Relaxed structures: NbMn2

One point defect at a time was put into NbMn2: Mn vacancy (site 1 of 2); Mn vacancy (site 2 of 2); Nb vacancy. The perfect cell has 36 atoms. Its lattice was held, and the atoms relaxed.

NbMn2 (P63/mmc), relaxed in r2SCAN:
{"group": "P6_3/mmc", "cell": {"a": 4.782, "c": 7.824}, "sites": [["Mn", "2a", 0, 0, 0], ["Mn", "6h", 0.1714, 0.3428, 0.25], ["Nb", "4f", "1/3", "2/3", 0.5616]]}

A neutral Mn vacancy (site 1 of 2) in NbMn2 (P63/mmc), 36-atom cell, relaxed in r2SCAN:
{"group": "P-31m", "cell": {"a": 8.282, "c": 7.824}, "sites": [["Mn", "1b", 0, 0, 0.5], ["Mn", "2c", "1/3", "2/3", 0], ["Mn", "2d", "1/3", "2/3", 0.5], ["Mn", "6k", 0, 0.1643, 0.2422], ["Mn", "12l", 0.1589, 0.4955, 0.2492], ["Nb", "6k", 0, 0.3314, 0.9337], ["Nb", "6k", 0, 0.3315, 0.5583]]}

A neutral Mn vacancy (site 1 of 2) in NbMn2 (P63/mmc), 36-atom cell, relaxed in PBEsol:
{"group": "P-31m", "cell": {"a": 8.234, "c": 7.792}, "sites": [["Mn", "1b", 0, 0, 0.5], ["Mn", "2c", "1/3", "2/3", 0], ["Mn", "2d", "1/3", "2/3", 0.5], ["Mn", "6k", 0, 0.1647, 0.2425], ["Mn", "12l", 0.1598, 0.4953, 0.2493], ["Nb", "6k", 0, 0.3317, 0.5586], ["Nb", "6k", 0, 0.3322, 0.934]]}

A neutral Mn vacancy (site 2 of 2) in NbMn2 (P63/mmc), 36-atom cell, relaxed in r2SCAN:
{"group": "Amm2", "cell": {"a": 7.824, "b": 14.345, "c": 8.282}, "sites": [["Mn", "2b", 0.5, 0, 0.501], ["Mn", "4c", 0.2425, 0, 0.3311], ["Mn", "4d", 0, 0.076, 0.9228], ["Mn", "4d", 0, 0.0829, 0.4105], ["Mn", "4d", 0, 0.1675, 0.6658], ["Mn", "4d", 0, 0.2464, 0.4208], ["Mn", "4e", 0.5, 0.0779, 0.7494], ["Mn", "4e", 0.5, 0.0848, 0.2472], ["Mn", "4e", 0.5, 0.1654, 0.0127], ["Mn", "4e", 0.5, 0.2482, 0.7511], ["Mn", "8f", 0.2484, 0.169, 0.8305], ["Nb", "4c", 0.1876, 0, 0.6642], ["Nb", "4c", 0.3084, 0, 0.9984], ["Nb", "8f", 0.1879, 0.1637, 0.1664], ["Nb", "8f", 0.3124, 0.1677, 0.5004]]}

A neutral Mn vacancy (site 2 of 2) in NbMn2 (P63/mmc), 36-atom cell, relaxed in PBEsol:
{"group": "Amm2", "cell": {"a": 7.792, "b": 14.262, "c": 8.234}, "sites": [["Mn", "2b", 0.5, 0, 0.4999], ["Mn", "4c", 0.2434, 0, 0.3318], ["Mn", "4d", 0, 0.0765, 0.924], ["Mn", "4d", 0, 0.0833, 0.4113], ["Mn", "4d", 0, 0.1657, 0.6636], ["Mn", "4d", 0, 0.248, 0.4185], ["Mn", "4e", 0.5, 0.0786, 0.7497], ["Mn", "4e", 0.5, 0.0849, 0.2472], ["Mn", "4e", 0.5, 0.166, 0.0083], ["Mn", "4e", 0.5, 0.25, 0.2485], ["Mn", "8f", 0.2486, 0.1679, 0.8324], ["Nb", "4c", 0.1884, 0, 0.6646], ["Nb", "4c", 0.3093, 0, 0.9997], ["Nb", "8f", 0.1875, 0.1651, 0.1677], ["Nb", "8f", 0.3125, 0.1677, 0.5008]]}

A neutral Nb vacancy in NbMn2 (P63/mmc), 36-atom cell, relaxed in r2SCAN:
{"group": "P31m", "cell": {"a": 8.282, "c": 7.824}, "sites": [["Mn", "3c", 0, 0.1618, 0.7444], ["Mn", "3c", 0, 0.336, 0.5001], ["Mn", "3c", 0, 0.3418, 0.0025], ["Mn", "3c", 0, 0.5145, 0.2529], ["Mn", "6d", 0.1684, 0.3374, 0.2483], ["Mn", "6d", 0.1693, 0.5098, 0.7523], ["Nb", "1a", 0, 0, 0.3976], ["Nb", "2b", "1/3", "2/3", 0.0605], ["Nb", "2b", "1/3", "2/3", 0.4452], ["Nb", "3c", 0, 0.6763, 0.5636], ["Nb", "3c", 0, 0.6974, 0.9449]]}

A neutral Nb vacancy in NbMn2 (P63/mmc), 36-atom cell, relaxed in PBEsol:
{"group": "P31m", "cell": {"a": 8.234, "c": 7.792}, "sites": [["Mn", "3c", 0, 0.1613, 0.7458], ["Mn", "3c", 0, 0.3356, 0.5005], ["Mn", "3c", 0, 0.3403, 0.0008], ["Mn", "3c", 0, 0.5057, 0.2518], ["Mn", "6d", 0.1638, 0.8298, 0.2488], ["Mn", "6d", 0.1695, 0.5085, 0.7515], ["Nb", "1a", 0, 0, 0.4068], ["Nb", "2b", "1/3", "2/3", 0.061], ["Nb", "2b", "1/3", "2/3", 0.4408], ["Nb", "3c", 0, 0.6731, 0.5645], ["Nb", "3c", 0, 0.6927, 0.9453]]}
